Relaxed structures: Mn4Al3Si

Biaxial strain was applied to Mn4Al3Si in the (001) plane. Positive strain is tensile. Indices refer to the conventional cell of the ordered crystal (P4/mmm). The atoms and the rest of the lattice relaxed, so that the only stress is the imposed one.

Mn4Al3Si (P4/mmm), +0.75% biaxial strain in the (001) plane, spin-polarized, relaxed in PBEsol:
{"group": "P4/mmm", "cell": {"a": 2.859, "c": 11.742}, "sites": [["Al", "1c", 0.5, 0.5, 0], ["Al", "2h", 0.5, 0.5, 0.2634], ["Mn", "2g", 0, 0, 0.1311], ["Mn", "2g", 0, 0, 0.3918], ["Si", "1d", 0.5, 0.5, 0.5]]}

Mn4Al3Si (P4/mmm), +1.5% biaxial strain in the (001) plane, spin-polarized, relaxed in PBEsol:
{"group": "P4/mmm", "cell": {"a": 2.881, "c": 11.603}, "sites": [["Al", "1c", 0.5, 0.5, 0], ["Al", "2h", 0.5, 0.5, 0.2632], ["Mn", "2g", 0, 0, 0.131], ["Mn", "2g", 0, 0, 0.3917], ["Si", "1d", 0.5, 0.5, 0.5]]}

Mn4Al3Si (P4/mmm), +2.25% biaxial strain in the (001) plane, spin-polarized, relaxed in PBEsol:
{"group": "P4/mmm", "cell": {"a": 2.902, "c": 11.473}, "sites": [["Al", "1c", 0.5, 0.5, 0], ["Al", "2h", 0.5, 0.5, 0.2622], ["Mn", "2g", 0, 0, 0.1305], ["Mn", "2g", 0, 0, 0.3911], ["Si", "1d", 0.5, 0.5, 0.5]]}

Mn4Al3Si (P4/mmm), +2.25% biaxial strain in the (001) plane, other dimensions held, spin-polarized, relaxed in PBEsol:
{"group": "P4/mmm", "cell": {"a": 2.902, "c": 11.88}, "sites": [["Al", "1c", 0.5, 0.5, 0], ["Al", "2h", 0.5, 0.5, 0.2648], ["Mn", "2g", 0, 0, 0.1318], ["Mn", "2g", 0, 0, 0.3933], ["Si", "1d", 0.5, 0.5, 0.5]]}
